Hexagonal CuGa2SiO6 from first principles

CuGa2SiO6 was derived from ZnIn2GeO6 (P-6m2; itself made from InGaO3 by substitution) by replacing In by Ga, then replacing Ge by Si, then replacing Zn by Cu.

VASP relaxed the cell in r2SCAN+D3(BJ), with PBE PAW potentials (O, Si, Cu, Ga_d), a 520 eV cutoff, Gaussian smearing of 0.1 eV. A copy was also relaxed with rev-vdW-DF2 (VASP).

Computing times, on virtual CPUs of a shared Intel Xeon server
Method | k-points | One run
r2SCAN+D3(BJ) (VASP) | 12×12×3 | 6.4 min on 2 CPUs
rev-vdW-DF2 (VASP) | 12×12×3 | 3.2 min on 1 CPU
r2SCAN+D4 (VASP) | 12×12×3 | 6.3 min on 2 CPUs
One run is the wall time to compute the 10-atom cell from scratch, at fixed geometry with those k-points, plus any analysis of its bands, orbitals and charges, which differs between methods.

A machine-learned potential finds that this structure, once disturbed, distorts and gains at least 33 meV per atom. The density of states is a broadened average over interpolated bands, and can be 20% or more from the value at the Fermi level itself.

The crystal is hexagonal, P-6m2 (No. 187), with a = 3.088 Å, c = 12.586 Å. Its sites are O 2h (1/3, 2/3, 0.1329), 2i (2/3, 1/3, 0.2898), 1a (0, 0, 0), 1b (0, 0, 1/2); Cu 1f (2/3, 1/3, 1/2); Si 1c (1/3, 2/3, 0); Ga 2g (0, 0, 0.2364).

Property | r2SCAN+D3(BJ) | rev-vdW-DF2
Formation energy (eV/atom) | −1.825 | −1.756
Volume per atom (Å³) | 10.39 | 10.77
Density of states at E_F (states/eV per atom) | 0.16 | 0.23

It has no band gap in r2SCAN+D3(BJ), and the states at the Fermi level are mainly Cu d and O p.